Tetragonal Ta2NbGa2 from first principles

The starting structure is a calculated one from the Alexandria database (agm002978168).

Method
r2SCAN: meta-GGA DFT (our DFT code), gave the structure
PBEsol: plane-wave DFT (our DFT code), relaxed for itself
SevenNet-l3i5: machine-learned potential, relaxed for itself

Computing times, on virtual CPUs of a shared AMD EPYC server
Method | k-points | One run
r2SCAN (our DFT code) | 5×5×9 | 42 s on 1 CPU
r2SCAN (VASP) | 5×5×9 | not given
PBEsol (our DFT code) | 5×5×9 | 25 s on 1 CPU
r2SCAN+SOC (our DFT code) | 5×5×9 | 73 s on 2 CPUs
HSE06 (our DFT code) | 5×5×9 | 49 s on 6 CPUs
SevenNet-l3i5 | n/a | under 1 s on 1 CPU
PBEsol+DMFT (w2dynamics) | 10×6×6 | not given
One run is the wall time to compute the 10-atom cell from scratch, at fixed geometry with those k-points, plus any analysis of its bands, orbitals and charges, which differs between methods. DMFT's k-points and times are for primitive cells, which can have fewer atoms, and one run covers its bands and all the iterations of its loop.

The density of states is a broadened average over interpolated bands, and can be 20% or more from the value at the Fermi level itself.

Structure
{"space_group": "P4/mbm (No. 127)", "abc_angstrom": [6.873, 6.873, 3.501], "angles": [90, 90, 90], "sites": [["Ga", "4h", 0.1256, 0.3744, 0.5], ["Nb", "2b", 0, 0, 0.5], ["Ta", "4g", 0.3246, 0.1754, 0]]}

Properties
Formation energy (eV/atom): r2SCAN gives −0.368, PBEsol gives −0.332, SevenNet-l3i5 gives −0.297
Volume per atom (Å³): r2SCAN gives 16.54, PBEsol gives 16.27, SevenNet-l3i5 gives 16.91
Bulk modulus (GPa): PBEsol gives 194, SevenNet-l3i5 gives 184
Density of states at E_F (states/eV per atom): r2SCAN gives 0.32, PBEsol gives 0.34
Shear modulus (GPa): PBEsol gives 115, SevenNet-l3i5 gives 70
Debye temperature from elasticity (K): PBEsol gives 403, SevenNet-l3i5 gives 318
Highest phonon at Γ (cm⁻¹): PBEsol gives 310, SevenNet-l3i5 gives 297

It has no band gap in r2SCAN, and the states at the Fermi level are mainly Ta d and Nb d. It has none in HSE06 either. Dynamical mean-field theory (PBEsol+DMFT in w2dynamics; U = 3 eV and J = 0.48 eV on Nb d) describes the paramagnet at 600 K. Such results depend on U and J. The paramagnet is a Fermi liquid. It has a mass enhancement of 1.0 and no large unscreened d moment.

Stability
At 0 K, PBEsol finds no imaginary vibration at the zone centre.